Pb4CdSeTe4 (R3m)

Pb4CdSeTe4 was derived from Pb4SnSeTe4 (R3m; itself made from Pb4SnTe5 by substitution) by replacing Sn by Cd.

Structure relaxed by PBE in the program VASP. Relaxed separately: the machine-learned potential PET-OMat-S and revTPSS (VASP).

Computing times, on virtual CPUs of a shared server
Method | k-points | One run
PBE (VASP) | 6×6×6 | 4.4 min on 2 CPUs
revTPSS (VASP) | 6×6×6 | 3.3 min on 8 CPUs
PET-OMat-S | n/a | under 1 s on 1 CPU
One run is the wall time to compute the 10-atom cell from scratch, at fixed geometry with those k-points, plus any analysis of its bands, orbitals and charges, which differs between methods.

Spin-orbit coupling is left out of the properties listed below, though the crystal holds Pb and Te.

data_Pb4CdSeTe4
_symmetry_space_group_name_H-M 'R3m'
_symmetry_Int_Tables_number 160
_cell_length_a 4.536
_cell_length_b 4.536
_cell_length_c 55.429
_cell_angle_alpha 90
_cell_angle_beta 90
_cell_angle_gamma 120
loop_
_atom_site_label
_atom_site_fract_x
_atom_site_fract_y
_atom_site_fract_z
Se1 0 0 0.3032
Cd1 0 0 0.9983
Te1 0 0 0.6927
Te2 0 0 0.5001
Te3 0 0 0.0967
Te4 0 0 0.9035
Pb1 0 0 0.6067
Pb2 0 0 0.2031
Pb3 0 0 0.7995
Pb4 0 0 0.3962

Cd has 3 Se at 3.06 and 3 Te at 3.04 Å.

At 0 K, PET-OMat-S finds no imaginary vibration in a supercell of 40 atoms.

Property | Method and value
Band gap (eV) | PBE gives 0.71, revTPSS gives 0.70
Formation energy (eV/atom) | PBE gives −0.406, PET-OMat-S gives −0.408, revTPSS gives −0.394
Volume per atom (Å³) | PBE gives 32.92, PET-OMat-S gives 32.92, revTPSS gives 31.65
Bulk modulus (GPa) | PET-OMat-S gives 37
Harmonic-mean electron mass (m_e) | PBE gives 0.151, revTPSS gives 0.151
Harmonic-mean hole mass (m_e) | PBE gives 0.34, revTPSS gives 0.25

In PBE the gap is indirect; the valence edge is mainly Te p and Pb s; the conduction edge is mainly Pb p and Cd s. The tight-binding model GFN1-xTB disagrees on the bulk modulus, giving 74 GPa.